Relaxed structures from a DFT study of interstitial H in MgF2 (P42/mnm)

They can include metastable forms and reference structures, such as a clean host or a free molecule. Learned potentials proposed many of the starting structures, and made any amorphous part.

A periodic cell (F52HMg26, charge +1), relaxed in r2SCAN:
79
Lattice="9.2388 0 -3.0447 0 4.6194 -9.1341 4.6194 9.2388 0" pbc="T T T"
F 8.391 5.599 -10.685
Mg 6.95 6.982 -10.671
F 10.12 8.269 -10.685
F 8.356 10.225 -10.628
Mg 11.513 11.51 -10.64
F 10.08 12.898 -10.632
F 10.679 5.999 -9.157
F 12.406 12.504 -9.15
H 2.282 4.647 -9.136
Mg 9.225 4.637 -9.126
Mg 4.765 4.707 -9.135
F 1.676 5.604 -9.141
F 6.118 6.048 -9.143
F 3.166 7.834 -9.13
F 7.83 7.901 -9.142
Mg 9.25 9.24 -9.134
Mg 4.618 9.25 -9.133
F 10.66 10.603 -9.119
F 6.065 10.663 -9.138
F 7.568 12.866 -9.134
F 5.479 3.676 -7.633
F 3.79 5.604 -7.621
F 8.36 5.569 -7.61
Mg 11.535 6.931 -7.588
Mg 6.963 6.973 -7.605
F 5.51 8.329 -7.618
F 10.114 8.314 -7.609
F 3.723 10.16 -7.61
F 8.355 10.24 -7.644
F 12.975 10.189 -7.603
Mg 6.87 11.527 -7.562
Mg 11.554 11.554 -7.609
F 5.434 12.893 -7.622
Mg 2.378 6.988 -7.54
F 7.809 3.25 -6.091
F 3.175 3.267 -6.116
Mg 4.632 4.629 -6.084
Mg 9.231 4.607 -6.088
F 6.051 6.014 -6.109
F 10.653 5.972 -6.092
F 7.819 7.904 -6.092
Mg 4.625 9.245 -6.073
Mg 9.24 9.272 -6.096
F 6.028 10.617 -6.065
F 10.665 10.628 -6.087
F 3.205 7.889 -6.04
Mg 2.308 2.32 -4.57
Mg 6.919 2.325 -4.568
F 0.878 3.685 -4.574
F 5.502 3.696 -4.572
F 3.724 5.564 -4.582
F 8.357 5.562 -4.573
Mg 6.938 6.949 -4.59
Mg 11.501 6.901 -4.575
F 5.515 8.32 -4.553
F 10.107 8.306 -4.576
F 8.357 10.196 -4.565
F 8.378 0.964 -4.541
F 10.12 3.636 -4.538
F 3.207 3.274 -3.082
F 7.803 3.279 -3.055
Mg 4.614 4.643 -3.06
F 6.032 5.999 -3.086
Mg 9.248 9.242 -3.058
F 1.444 1.372 -3.016
F 6.068 1.37 -3.033
Mg 9.217 4.636 -3.045
F 10.635 5.974 -3.038
F 12.34 7.823 -3.036
F 3.181 7.864 -3.022
F 7.797 7.881 -3.026
Mg 4.606 9.248 -3.048
Mg 13.689 9.157 -3.044
Mg 2.377 2.365 -1.586
Mg 6.87 6.902 -1.585
F 3.795 0.985 -1.519
F 5.502 3.714 -1.523
F 3.719 5.548 -1.513
F 5.436 8.267 -1.508

A periodic cell (F52HMg26, charge -1), relaxed in r2SCAN:
79
Lattice="9.2388 0 -3.0447 0 4.6194 -9.1341 4.6194 9.2388 0" pbc="T T T"
F 8.352 5.517 -10.687
Mg 6.943 6.898 -10.658
F 8.246 10.1 -10.738
Mg 11.559 11.581 -10.66
F 10.185 13.001 -10.693
F 10.138 8.388 -10.623
H 6.783 13.233 -9.245
Mg 4.841 13.744 -9.158
Mg 4.531 4.54 -9.128
Mg 9.178 4.645 -9.115
F 6.001 5.997 -9.128
F 10.622 6.02 -9.147
F 1.287 6.211 -9.138
F 7.822 7.837 -9.136
F 3.223 7.87 -9.137
Mg 4.634 9.258 -9.15
Mg 9.153 9.35 -9.136
F 6.037 10.635 -9.131
F 10.695 10.604 -9.138
F 8.442 11.914 -9.072
F 12.385 12.504 -9.098
Mg 6.966 11.634 -7.675
F 3.69 5.551 -7.606
F 8.31 5.553 -7.589
Mg 6.902 6.939 -7.608
Mg 11.502 6.946 -7.638
Mg 2.281 6.97 -7.621
F 5.515 8.334 -7.62
F 10.099 8.34 -7.649
F 3.713 10.167 -7.63
F 12.946 10.2 -7.647
Mg 11.512 11.569 -7.607
F 5.574 3.785 -7.544
F 8.229 10.048 -7.511
F 5.384 12.818 -7.43
F 12.333 7.915 -6.158
F 7.85 3.214 -6.083
F 3.222 3.255 -6.095
Mg 9.228 4.642 -6.082
Mg 4.611 4.66 -6.074
F 10.62 6.045 -6.089
F 5.994 6.057 -6.064
F 7.836 7.808 -6.055
F 3.213 7.856 -6.098
Mg 9.231 9.209 -6.078
Mg 4.622 9.27 -6.112
F 6.035 10.639 -6.092
F 10.638 10.627 -6.088
Mg 2.296 2.321 -4.59
Mg 6.954 2.296 -4.563
F 0.894 3.732 -4.551
F 5.534 3.712 -4.576
F 10.165 3.756 -4.587
F 8.318 5.537 -4.567
F 3.694 5.554 -4.55
Mg 11.576 6.964 -4.574
F 10.143 8.336 -4.551
F 5.506 8.35 -4.591
F 12.976 10.146 -4.556
F 8.33 10.165 -4.566
Mg 6.91 6.943 -4.524
F 6.013 1.422 -3.062
F 3.217 3.233 -3.064
F 7.842 3.213 -3.055
F 10.638 6.043 -3.052
Mg 4.551 9.272 -3.091
F 1.395 1.402 -3.048
Mg 4.646 4.628 -3.045
Mg 9.236 4.62 -3.047
F 6.045 5.998 -3.045
F 12.49 7.842 -3.047
F 7.833 7.888 -3.027
Mg 9.244 9.272 -3.044
F 5.276 8.125 -1.752
F 3.734 0.956 -1.529
Mg 2.306 2.33 -1.526
F 5.523 3.689 -1.524
F 3.703 5.531 -1.541
Mg 6.95 7.069 -1.431

A periodic cell (F52HMg26, atomic moments summing to 0.6 μB), relaxed in r2SCAN:
79
Lattice="9.2388 0 -3.0447 0 4.6194 -9.1341 4.6194 9.2388 0" pbc="T T T"
Mg 6.924 6.927 -10.659
F 8.298 10.103 -10.68
Mg 11.541 11.542 -10.658
F 10.166 12.964 -10.669
F 8.298 5.504 -10.647
F 10.168 8.371 -10.636
H 2.297 4.612 -9.195
Mg 4.638 4.606 -9.136
Mg 9.23 4.612 -9.134
F 6.009 6.026 -9.133
F 10.627 6.018 -9.144
F 1.216 6.214 -9.135
F 3.222 7.827 -9.135
F 7.839 7.829 -9.137
Mg 4.613 9.234 -9.135
Mg 9.223 9.251 -9.131
F 6.004 10.642 -9.134
F 10.62 10.652 -9.129
F 8.007 12.263 -9.132
F 12.457 12.445 -9.134
F 5.547 3.728 -7.6
F 3.706 5.536 -7.613
F 8.315 5.523 -7.617
Mg 2.296 6.949 -7.607
Mg 6.924 6.93 -7.612
Mg 11.539 6.925 -7.617
F 5.533 8.337 -7.612
F 10.15 8.332 -7.619
F 3.696 10.136 -7.613
F 8.3 10.102 -7.588
F 12.937 10.141 -7.615
Mg 6.929 11.523 -7.607
Mg 11.544 11.546 -7.61
F 5.518 12.933 -7.611
F 3.216 3.213 -6.098
F 7.843 3.211 -6.089
Mg 4.615 4.621 -6.088
Mg 9.226 4.628 -6.097
F 6.006 6.027 -6.088
F 10.621 6.03 -6.097
F 3.224 7.83 -6.087
F 7.844 7.823 -6.085
Mg 4.613 9.235 -6.09
Mg 9.24 9.224 -6.086
F 6.005 10.639 -6.085
F 10.623 10.641 -6.094
Mg 2.303 2.306 -4.568
Mg 6.922 2.308 -4.573
F 0.908 3.711 -4.568
F 5.528 3.713 -4.569
F 10.166 3.75 -4.593
F 3.695 5.52 -4.568
F 8.313 5.521 -4.566
Mg 6.925 6.927 -4.565
Mg 11.542 6.923 -4.571
F 5.531 8.333 -4.569
F 10.149 8.328 -4.565
F 8.319 10.14 -4.569
F 12.919 10.126 -4.583
F 6.012 1.404 -3.052
F 3.219 3.215 -3.054
F 7.844 3.202 -3.053
Mg 9.241 4.604 -3.051
F 6.006 6.018 -3.052
F 3.215 7.827 -3.052
Mg 4.608 9.232 -3.053
F 1.391 1.397 -3.038
Mg 4.614 4.616 -3.048
F 10.625 6.022 -3.046
F 7.836 7.836 -3.034
F 12.456 7.826 -3.048
Mg 9.238 9.24 -3.05
Mg 13.828 9.245 -3.049
F 3.722 0.931 -1.532
Mg 2.299 2.331 -1.53
F 5.53 3.714 -1.525
F 3.696 5.516 -1.524
Mg 6.928 6.901 -1.528
F 5.503 8.3 -1.536

A periodic cell (F52HMg26, atomic moments summing to 0.6 μB), relaxed in r2SCAN:
79
Lattice="9.2388 0 -3.0447 0 4.6194 -9.1341 4.6194 9.2388 0" pbc="T T T"
F 8.335 5.527 -10.653
Mg 6.942 6.939 -10.654
F 8.338 10.147 -10.654
Mg 11.558 11.555 -10.661
F 10.166 12.96 -10.659
F 10.173 8.341 -10.649
Mg 0.016 4.624 -9.133
Mg 4.631 4.624 -9.137
Mg 9.25 4.63 -9.133
F 1.407 6.029 -9.134
F 6.027 6.026 -9.138
F 10.652 6.029 -9.136
F 3.231 7.846 -9.143
F 7.855 7.843 -9.131
Mg 9.254 9.241 -9.128
Mg 4.631 9.251 -9.139
F 10.649 10.643 -9.14
F 6.032 10.652 -9.133
F 7.856 12.463 -9.144
F 12.469 12.467 -9.137
F 0.936 3.727 -7.609
F 5.55 3.721 -7.623
F 3.719 5.53 -7.616
F 8.351 5.553 -7.592
Mg 2.327 6.934 -7.618
Mg 6.924 6.939 -7.623
F 5.519 8.331 -7.628
F 10.153 8.317 -7.589
F 12.952 10.148 -7.62
F 3.71 10.151 -7.614
F 8.355 10.173 -7.62
Mg 6.945 11.561 -7.616
Mg 11.561 11.554 -7.619
F 3.24 3.22 -6.089
F 7.866 3.197 -6.102
Mg 4.64 4.617 -6.097
Mg 9.253 4.598 -6.087
F 10.757 5.918 -6.109
F 6.022 6.031 -6.107
F 3.233 7.847 -6.097
F 7.733 7.956 -6.121
Mg 4.634 9.245 -6.095
Mg 9.248 9.268 -6.085
F 6.032 10.644 -6.097
F 10.637 10.671 -6.102
H 9.252 6.965 -5.209
Mg 2.32 2.317 -4.57
Mg 6.943 2.315 -4.564
F 0.913 3.704 -4.579
F 5.554 3.723 -4.569
F 10.163 3.714 -4.557
F 3.745 5.538 -4.586
Mg 2.341 6.931 -4.581
Mg 6.913 6.929 -4.577
Mg 11.585 6.94 -4.573
F 5.527 8.336 -4.559
F 8.334 10.149 -4.558
F 12.952 10.144 -4.563
F 8.212 5.395 -4.549
F 10.312 8.492 -4.537
F 10.627 6.041 -3.064
F 3.24 7.838 -3.06
F 7.873 7.825 -3.069
F 1.405 1.412 -3.048
F 6.011 1.447 -3.029
F 3.237 3.221 -3.048
F 7.873 3.193 -3.031
Mg 4.633 4.626 -3.048
Mg 9.246 4.61 -3.034
F 6.012 6.043 -3.038
F 12.502 7.823 -3.034
Mg 4.625 9.253 -3.044
Mg 9.253 9.259 -3.035
F 3.708 0.908 -1.52
Mg 2.319 2.316 -1.525
F 5.551 3.728 -1.522
F 3.731 5.536 -1.517
Mg 6.944 6.934 -1.527
F 5.555 8.345 -1.529

A periodic cell (F52HMg26, charge -1), relaxed in r2SCAN:
79
Lattice="9.2388 0 -3.0447 0 4.6194 -9.1341 4.6194 9.2388 0" pbc="T T T"
Mg 7.048 6.956 -10.745
F 10.129 8.324 -10.65
F 8.398 10.262 -10.602
Mg 11.565 11.551 -10.644
F 10.156 12.936 -10.647
F 8.15 5.322 -10.423
Mg 9.26 4.534 -9.096
Mg 4.638 4.648 -9.139
F 1.547 5.916 -9.135
F 10.631 5.99 -9.138
F 6.004 6.058 -9.137
F 7.868 7.85 -9.149
F 3.194 7.85 -9.113
Mg 4.618 9.221 -9.135
Mg 9.249 9.259 -9.123
F 6.032 10.622 -9.146
F 10.664 10.621 -9.113
F 12.514 12.342 -9.066
F 7.848 12.487 -9.119
F 0.886 3.725 -7.641
F 5.562 3.711 -7.635
F 3.744 5.539 -7.591
F 8.346 5.503 -7.591
Mg 2.299 6.907 -7.616
Mg 6.944 6.912 -7.643
F 5.545 8.329 -7.604
F 10.173 8.323 -7.611
F 3.715 10.138 -7.622
F 12.949 10.088 -7.618
F 8.322 10.156 -7.606
Mg 11.559 11.509 -7.559
Mg 6.903 11.571 -7.631
F 3.198 3.219 -6.11
F 7.878 3.211 -6.06
Mg 4.64 4.589 -6.103
Mg 9.264 4.618 -6.073
F 6.051 5.999 -6.091
F 10.661 6 -6.095
F 3.221 7.818 -6.101
F 7.856 7.844 -6.124
Mg 4.617 9.235 -6.106
Mg 9.263 9.247 -6.091
F 6.009 10.65 -6.093
F 10.605 10.67 -6.078
F 12.754 9.908 -4.807
Mg 2.336 2.292 -4.564
F 5.477 3.631 -4.632
F 3.726 5.48 -4.58
F 8.409 5.612 -4.602
Mg 2.324 6.881 -4.583
Mg 6.962 6.929 -4.584
Mg 11.586 6.917 -4.569
F 5.575 8.327 -4.622
F 10.157 8.304 -4.578
F 8.322 10.12 -4.569
Mg 7.071 2.324 -4.46
F 0.945 3.691 -4.531
F 10.147 3.707 -4.544
H 8.521 2.076 -3.064
F 5.982 6.104 -3.052
F 3.285 7.716 -3.102
Mg 4.656 9.149 -3.082
Mg 9.092 0.204 -3.049
F 1.398 1.382 -3.046
F 5.999 1.414 -3.045
F 3.225 3.21 -3.042
F 7.358 3.843 -3.018
Mg 4.712 4.565 -3.049
Mg 9.174 4.613 -3.028
F 10.653 6 -3.038
F 12.455 7.844 -3.039
F 7.842 7.861 -3.05
Mg 9.271 9.235 -3.048
F 3.732 0.91 -1.544
Mg 2.319 2.299 -1.518
F 5.453 3.626 -1.457
F 3.732 5.504 -1.534
Mg 6.923 6.973 -1.512
F 5.525 8.364 -1.485

A periodic cell (F52HMg26, charge -1), relaxed in r2SCAN:
79
Lattice="9.2388 0 -3.0447 0 4.6194 -9.1341 4.6194 9.2388 0" pbc="T T T"
F 8.326 5.516 -10.662
F 10.109 8.304 -10.686
F 10.162 12.927 -10.661
Mg 6.923 6.93 -10.632
F 8.305 10.134 -10.63
Mg 11.58 11.508 -10.639
F 10.674 5.988 -9.16
Mg 4.612 9.295 -9.157
F 10.636 10.596 -9.151
F 5.989 10.713 -9.186
F 7.815 12.467 -9.154
Mg 0.009 4.613 -9.118
Mg 4.617 4.587 -9.144
Mg 9.255 4.614 -9.136
F 1.406 6.027 -9.125
F 6.004 5.987 -9.131
F 7.856 7.79 -9.129
F 3.229 7.857 -9.129
Mg 9.232 9.195 -9.129
F 12.452 12.459 -9.122
F 5.678 8.462 -7.81
F 5.446 3.568 -7.667
F 8.431 5.598 -7.682
F 0.914 3.705 -7.607
F 3.738 5.535 -7.623
Mg 2.319 6.941 -7.609
F 10.134 8.315 -7.585
F 3.742 10.12 -7.583
F 8.331 10.144 -7.619
F 12.95 10.1 -7.64
Mg 6.926 11.533 -7.621
Mg 11.554 11.494 -7.622
Mg 6.843 6.875 -7.541
F 6.473 5.407 -6.195
F 7.88 3.129 -6.087
F 3.213 3.227 -6.089
Mg 4.679 4.625 -6.103
Mg 9.163 4.658 -6.089
F 10.636 6.027 -6.087
F 7.858 7.809 -6.096
F 3.053 7.949 -6.097
Mg 4.763 9.019 -6.06
Mg 9.216 9.227 -6.085
F 6.027 10.626 -6.105
F 10.642 10.605 -6.077
H 5.292 7.152 -5.92
Mg 2.277 2.299 -4.561
Mg 6.907 2.303 -4.553
F 0.898 3.714 -4.556
F 10.138 3.755 -4.554
F 3.689 5.499 -4.577
Mg 2.312 6.929 -4.575
Mg 6.797 6.937 -4.649
Mg 11.539 6.933 -4.569
F 10.166 8.342 -4.562
F 8.324 10.152 -4.554
F 8.292 0.9 -4.511
F 5.475 3.636 -4.532
F 8.351 5.582 -4.517
F 5.787 8.636 -4.32
Mg 4.602 4.61 -3.058
F 5.978 6.029 -3.065
F 6.009 1.383 -3.015
F 1.335 1.53 -2.971
F 3.214 3.218 -3.038
F 7.813 3.228 -3.042
Mg 9.217 4.644 -3.037
F 10.658 6.012 -3.03
F 3.246 7.841 -3.047
F 7.887 7.786 -3.048
F 12.477 7.816 -3.038
Mg 9.226 9.216 -3.041
Mg 4.598 9.325 -3.003
Mg 6.925 6.949 -1.563
F 3.693 0.903 -1.523
Mg 2.306 2.353 -1.503
F 5.521 3.719 -1.538
F 3.69 5.533 -1.545
F 5.532 8.367 -1.512

A periodic cell (F128HMg64, charge +1), relaxed in r2SCAN:
193
Lattice="-9.2388 -9.2388 0 9.2388 -9.2388 0 0 -9.2388 12.1788" pbc="T T T"
F -1.416 -15.247 0.001
Mg -4.618 -13.851 0
Mg -0.001 -13.867 0.001
F -3.201 -12.471 0
F 1.41 -12.49 0.001
F 3.22 -10.652 0
F 7.751 -10.68 0
F -1.415 -10.628 -0.001
F -6.282 -10.234 0.001
Mg 9.074 -9.331 0
H -6.945 -9.221 0
Mg -4.464 -9.162 0.001
Mg 0.006 -9.236 0.001
Mg 4.613 -9.244 0.001
F 6.037 -7.854 0.001
F -3.139 -7.805 0.001
F 1.4 -7.829 0.001
F -6.064 -6.065 0
F -1.385 -5.985 0.001
F 3.211 -5.991 0
Mg -4.632 -4.638 0.001
Mg 0.012 -4.604 0
F -3.239 -3.258 0
F 1.441 -3.18 0
F -0.873 -17.534 1.496
Mg -2.325 -16.153 1.524
F -3.729 -14.757 1.523
F 0.909 -14.849 1.496
F -0.889 -12.961 1.525
F 3.701 -12.98 1.526
F -5.526 -12.869 1.495
Mg -2.293 -11.564 1.524
Mg 2.312 -11.558 1.521
Mg 6.888 -11.581 1.537
F -8.411 -10.195 1.515
F -3.742 -10.18 1.502
F 0.909 -10.161 1.517
F 5.513 -10.164 1.522
F -5.452 -8.281 1.516
F -0.896 -8.318 1.522
F 3.711 -8.319 1.517
Mg -2.271 -6.901 1.537
Mg 2.309 -6.921 1.52
F -3.727 -5.55 1.525
F 0.918 -5.502 1.524
F -0.896 -3.693 1.524
Mg 2.389 -16.128 1.605
Mg -6.996 -11.576 1.59
F -3.209 -17.085 3.035
F 1.438 -17.106 3.026
F -1.401 -15.261 3.038
Mg 0.006 -13.877 3.046
Mg -4.626 -13.839 3.043
F -3.217 -12.456 3.038
F 1.408 -12.487 3.032
F -6.055 -10.607 3.026
F -1.408 -10.634 3.036
F 3.219 -10.644 3.036
F 7.819 -10.627 3.033
Mg 0.004 -9.241 3.041
Mg 4.617 -9.239 3.041
F -3.2 -7.849 3.035
F 1.401 -7.836 3.035
F 3.212 -5.992 3.03
Mg -0.018 -18.471 3.062
F 3.232 -15.246 3.099
Mg 4.63 -13.854 3.067
F -7.847 -12.466 3.087
F 6.02 -12.471 3.06
Mg -4.599 -9.244 3.063
F -1.399 -6.006 3.058
Mg -0.006 -4.621 3.062
F 0.904 -19.383 4.567
F -0.903 -17.557 4.569
F 3.717 -17.571 4.568
Mg -2.316 -16.165 4.567
Mg 2.312 -16.18 4.604
F -3.714 -14.764 4.553
F 0.909 -14.791 4.561
F 5.536 -14.772 4.578
F -0.905 -12.953 4.556
F -5.528 -12.926 4.559
F 3.717 -12.944 4.577
F 8.327 -12.943 4.576
Mg -2.303 -11.553 4.567
Mg 2.31 -11.555 4.555
Mg -6.932 -11.537 4.597
Mg 6.93 -11.543 4.577
F -3.715 -10.159 4.57
F 0.908 -10.158 4.557
F 5.528 -10.149 4.561
F -0.907 -8.329 4.56
F 3.714 -8.321 4.557
Mg -2.307 -6.934 4.577
Mg 2.312 -6.924 4.552
F 0.907 -5.532 4.574
Mg -0.001 -23.1 6.097
F 1.399 -21.699 6.103
F -1.398 -19.874 6.094
F 3.215 -19.868 6.103
Mg -0.002 -18.477 6.102
Mg 4.622 -18.479 6.102
F -3.22 -17.082 6.086
F 1.405 -17.087 6.106
F -6.018 -15.257 6.074
F -1.402 -15.258 6.084
F 3.221 -15.256 6.107
F 7.839 -15.259 6.096
Mg -4.618 -13.856 6.08
Mg -0.001 -13.861 6.083
Mg 4.622 -13.856 6.1
F -3.217 -12.459 6.084
F 1.399 -12.461 6.077
F 6.023 -12.46 6.095
F -1.399 -10.635 6.086
F 3.215 -10.63 6.077
Mg -0.001 -9.239 6.077
Mg 4.622 -9.241 6.078
F -3.219 -7.843 6.094
F 1.405 -7.849 6.074
F -0.905 -22.194 7.625
Mg -2.302 -20.792 7.613
Mg 2.309 -20.793 7.625
F -3.715 -19.4 7.61
F 0.907 -19.397 7.623
F -5.522 -17.573 7.612
F -0.908 -17.568 7.619
F 3.712 -17.561 7.622
Mg -6.927 -16.182 7.576
Mg -2.308 -16.173 7.603
Mg 2.311 -16.163 7.628
Mg 6.923 -16.166 7.613
F -8.33 -14.792 7.619
F -3.705 -14.773 7.602
F 0.905 -14.773 7.605
F 5.526 -14.765 7.627
F -5.524 -12.945 7.603
F -0.913 -12.944 7.604
F 3.711 -12.927 7.621
Mg -2.31 -11.543 7.603
Mg 2.308 -11.538 7.582
F -3.711 -10.15 7.619
F 0.904 -10.146 7.612
F -0.902 -8.319 7.61
Mg 0.006 -23.118 9.135
F -3.216 -21.697 9.142
F 1.407 -21.727 9.148
F -1.408 -19.873 9.144
F 3.218 -19.883 9.144
Mg -4.6 -18.485 9.117
Mg 0.003 -18.479 9.139
Mg 4.616 -18.478 9.139
F -3.2 -17.09 9.145
F 1.401 -17.075 9.145
F 6.029 -17.085 9.145
F 7.838 -15.263 9.143
F -6.008 -15.248 9.082
F -1.4 -15.246 9.122
F 3.213 -15.233 9.15
Mg -4.611 -13.855 9.114
Mg -0.007 -13.861 9.117
Mg 4.613 -13.841 9.136
F -3.221 -12.472 9.119
F 1.391 -12.468 9.092
F -1.42 -10.628 9.146
Mg -0.018 -9.235 9.117
F -7.801 -17.109 9.153
F 3.183 -10.608 9.155
Mg -6.851 -16.132 10.575
Mg -2.272 -16.14 10.644
Mg -2.352 -11.582 10.641
Mg 2.242 -11.579 10.588
F 0.909 -24.09 10.686
F -0.889 -22.201 10.656
F 3.7 -22.22 10.654
Mg -2.293 -20.804 10.655
Mg 2.311 -20.797 10.659
F -3.743 -19.422 10.679
F 0.909 -19.399 10.663
F 5.514 -19.402 10.657
F -0.895 -17.556 10.658
F 3.711 -17.559 10.663
F -5.45 -17.521 10.664
F 8.364 -17.538 10.682
Mg 2.308 -16.161 10.66
Mg 6.914 -16.155 10.657
F -3.728 -14.789 10.655
F 5.511 -14.757 10.657
F 0.918 -14.741 10.655
F -0.897 -12.932 10.655
F 3.714 -12.871 10.684
F 0.828 -10.198 10.664
F -7.562 -17.507 12.175

A periodic cell (F128HMg64, charge -1), relaxed in r2SCAN:
193
Lattice="-9.2388 -9.2388 0 9.2388 -9.2388 0 0 -9.2388 12.1788" pbc="T T T"
F 1.288 -16.903 0.004
F -1.392 -15.242 -0.001
F 3.228 -15.239 0.004
Mg 0.006 -13.858 0
Mg -4.662 -13.793 0.003
Mg 4.629 -13.846 0
F -3.144 -12.514 0.002
F 1.4 -12.45 0
F -1.386 -10.64 -0.001
F 3.214 -10.636 0.001
Mg -4.687 -9.33 0
Mg -0.002 -9.235 0
Mg 4.62 -9.239 0
F -3.243 -7.854 0.001
F 1.408 -7.85 0.001
F -1.408 -6.024 0
Mg 0.004 -4.616 -0.001
F 1.416 -3.246 0.007
F -1.379 -1.399 0.005
F -5.408 -11.172 0.062
Mg -6.885 -11.479 1.449
F -0.889 -17.581 1.508
Mg -2.285 -16.186 1.507
Mg 2.296 -16.16 1.518
F -3.7 -14.782 1.518
F 0.929 -14.723 1.547
F -0.894 -12.931 1.532
F 3.708 -12.941 1.524
Mg -2.309 -11.546 1.52
Mg 2.307 -11.547 1.528
Mg 6.95 -11.526 1.522
F 5.517 -10.156 1.524
F 0.909 -10.148 1.522
F -5.532 -8.325 1.526
F -0.912 -8.327 1.524
F 3.704 -8.341 1.527
Mg -2.327 -6.938 1.515
Mg 2.32 -6.924 1.524
F 0.897 -5.555 1.521
F -3.711 -5.523 1.523
F -0.922 -3.719 1.525
F -5.606 -13.072 1.606
F -3.622 -10.079 1.572
F -8.472 -10.292 1.72
F -3.213 -17.084 3.047
F -1.399 -15.259 3.049
F 3.215 -15.254 3.047
Mg 4.617 -13.857 3.042
F -7.814 -12.483 3.043
F -3.224 -12.467 3.041
F 6.011 -12.461 3.04
F -5.997 -10.628 3.032
Mg -4.611 -9.221 3.042
Mg -0.005 -9.239 3.04
Mg 4.622 -9.241 3.049
F 1.397 -7.85 3.043
F -1.399 -6.014 3.04
Mg 0.015 -4.61 3.035
Mg -0.052 -18.462 3.069
F 1.383 -17.07 3.051
Mg -4.618 -13.891 3.051
Mg -0.004 -13.848 3.052
F 1.399 -12.447 3.061
F -1.385 -10.652 3.055
F 3.217 -10.637 3.053
F 7.764 -10.609 3.093
F -3.228 -7.811 3.062
F 3.235 -6.07 3.075
Mg -6.936 -11.55 4.53
F 0.895 -19.385 4.588
F -0.923 -17.556 4.597
F 3.705 -17.557 4.565
Mg -2.315 -16.164 4.569
Mg 2.297 -16.168 4.563
F -3.713 -14.778 4.58
F 0.905 -14.761 4.575
F 5.525 -14.758 4.571
F -5.528 -12.957 4.577
F -0.918 -12.947 4.576
F 3.705 -12.944 4.566
F 8.324 -12.949 4.563
Mg -2.325 -11.551 4.558
Mg 6.909 -11.56 4.576
Mg 2.309 -11.542 4.584
F 5.507 -10.159 4.584
F -3.709 -10.139 4.568
F 0.907 -10.145 4.562
F -0.916 -8.324 4.56
F 3.703 -8.34 4.577
Mg -2.307 -6.912 4.565
Mg 2.299 -6.944 4.573
F 0.901 -5.541 4.568
F -1.413 -19.881 6.099
Mg -0.007 -18.486 6.098
Mg 4.607 -18.471 6.079
F -3.223 -17.074 6.095
F 1.392 -17.081 6.089
F 6.008 -17.066 6.084
F -6.031 -15.266 6.098
F 3.21 -15.26 6.086
F -1.404 -15.249 6.089
F 7.83 -15.242 6.087
Mg -4.636 -13.865 6.092
Mg -0.002 -13.851 6.099
Mg 4.604 -13.856 6.091
F -7.837 -12.459 6.08
F -3.233 -12.469 6.077
F 1.399 -12.457 6.1
F 6.012 -12.465 6.096
F -6.029 -10.637 6.068
F -1.421 -10.641 6.079
F 3.212 -10.637 6.11
Mg -0.014 -9.246 6.074
Mg 4.613 -9.239 6.099
F 1.389 -7.844 6.09
Mg 0.001 -4.614 6.081
F -0.912 -22.185 7.604
Mg -2.32 -20.791 7.619
Mg 2.312 -20.781 7.597
F -3.709 -19.382 7.613
F 0.909 -19.386 7.615
F -5.53 -17.558 7.611
F -0.911 -17.566 7.615
F 3.701 -17.572 7.606
Mg -6.945 -16.176 7.62
Mg -2.302 -16.154 7.613
Mg 2.299 -16.177 7.609
Mg 6.916 -16.153 7.609
F -8.335 -14.767 7.605
F -3.714 -14.764 7.611
F 0.896 -14.782 7.609
F 5.52 -14.767 7.607
F -5.533 -12.947 7.613
F -0.921 -12.947 7.615
F 3.714 -12.943 7.604
Mg -2.345 -11.564 7.596
F -3.748 -10.163 7.586
F 0.885 -10.145 7.583
F -0.926 -8.301 7.568
Mg 2.298 -11.544 7.653
Mg -0.003 -23.088 9.128
F -3.219 -21.706 9.136
F 1.399 -21.686 9.118
F -1.388 -19.888 9.128
F 3.215 -19.875 9.128
Mg -4.612 -18.459 9.136
Mg -0.004 -18.479 9.138
Mg 4.623 -18.481 9.13
F -7.854 -17.086 9.136
F -3.216 -17.061 9.116
F 1.397 -17.088 9.136
F 6.024 -17.081 9.129
F -6.03 -15.254 9.131
F -1.396 -15.254 9.14
F 3.226 -15.293 9.112
F 7.836 -15.254 9.13
Mg -4.624 -13.861 9.139
Mg 4.608 -13.872 9.137
Mg 0.017 -13.847 9.144
F -3.231 -12.466 9.14
F 1.436 -12.498 9.129
F -1.52 -10.583 9.064
Mg -0.074 -9.221 9.091
F 3.222 -10.609 9.153
F 0.657 -10.365 10.415
F 0.93 -23.965 10.633
F -0.891 -22.17 10.647
F -3.649 -19.342 10.615
F -5.5 -17.534 10.647
F 3.647 -13.022 10.592
F 3.705 -22.182 10.656
Mg -2.309 -20.789 10.66
Mg 2.306 -20.786 10.653
F 0.908 -19.387 10.657
F 5.516 -19.395 10.659
F -0.912 -17.568 10.656
F 3.704 -17.578 10.65
F 8.351 -17.572 10.664
Mg -6.939 -16.166 10.665
Mg -2.326 -16.179 10.664
Mg 2.317 -16.164 10.657
Mg 6.947 -16.18 10.67
F -3.713 -14.767 10.657
F 0.895 -14.794 10.661
F 5.53 -14.775 10.662
F -0.921 -12.956 10.652
Mg -2.281 -11.519 10.651
Mg 2.329 -11.432 10.751
H -7.098 -19.149 12.077
F 6.023 -21.681 12.175
Mg -9.01 -18.614 12.157
F 6.014 -17.085 12.177
F 3.228 -15.273 12.177
